Relaxed structures: Ba2NiWO6

In Ba2NiWO6, a fraction x of the Ba atoms was replaced by Sr. Every composition used one cell of 10 atoms with 2 of these sites, and the atoms and the lattice relaxed.

Ba2NiWO6 (Fm-3m), spin-polarized, relaxed in PBE (CP2K):
{"group": "Fm-3m", "cell": {"a": 8.161}, "sites": [["Ba", "8c", 0.25, 0.25, 0.25], ["Ni", "4b", 0, 0, 0.5], ["O", "24e", 0, 0, 0.2375], ["W", "4a", 0, 0, 0]]}

BaSrNiWO6 (F-43m), spin-polarized, relaxed in PBEsol (VASP):
{"group": "F-43m", "cell": {"a": 7.93}, "sites": [["Ba", "4c", 0.25, 0.25, 0.25], ["Ni", "4b", 0, 0, 0.5], ["O", "24f", 0, 0, 0.2429], ["Sr", "4d", 0.25, 0.25, 0.75], ["W", "4a", 0, 0, 0]]}

BaSrNiWO6 (F-43m), spin-polarized, relaxed in PBE (CP2K):
{"group": "F-43m", "cell": {"a": 8.061}, "sites": [["Ba", "4c", 0.25, 0.25, 0.25], ["Ni", "4b", 0, 0, 0.5], ["O", "24f", 0, 0, 0.2394], ["Sr", "4d", 0.25, 0.25, 0.75], ["W", "4a", 0, 0, 0]]}
